Relaxed structures: SnSiNSb

Hydrostatic pressure was applied to SnSiNSb. The atoms and the lattice relaxed at each pressure.

SnSiNSb (P3m1), unstable to distortion according to a learned potential, relaxed in rev-vdW-DF2 (VASP):
{"group": "P3m1", "cell": {"a": 3.785, "c": 8.15}, "sites": [["N", "1a", 0, 0, 0.8069], ["Sb", "1c", "2/3", "1/3", 0.4265], ["Si", "1a", 0, 0, 0.591], ["Sn", "1c", "2/3", "1/3", 0.9256]]}

SnSiNSb (P3m1), at 2 GPa, relaxed in rev-vdW-DF2 (VASP):
{"group": "P3m1", "cell": {"a": 3.716, "c": 7.894}, "sites": [["N", "1a", 0, 0, 0.8106], ["Sb", "1c", "2/3", "1/3", 0.4142], ["Si", "1a", 0, 0, 0.5889], ["Sn", "1c", "2/3", "1/3", 0.9363]]}

SnSiNSb (P3m1), at 4 GPa, relaxed in rev-vdW-DF2 (VASP):
{"group": "P3m1", "cell": {"a": 3.661, "c": 7.768}, "sites": [["N", "1a", 0, 0, 0.8126], ["Sb", "1c", "2/3", "1/3", 0.4074], ["Si", "1a", 0, 0, 0.5877], ["Sn", "1c", "2/3", "1/3", 0.9423]]}

SnSiNSb (P3m1), at 6 GPa, relaxed in rev-vdW-DF2 (VASP):
{"group": "P3m1", "cell": {"a": 3.617, "c": 7.675}, "sites": [["N", "1a", 0, 0, 0.8141], ["Sb", "1c", "2/3", "1/3", 0.4028], ["Si", "1a", 0, 0, 0.5869], ["Sn", "1c", "2/3", "1/3", 0.9463]]}
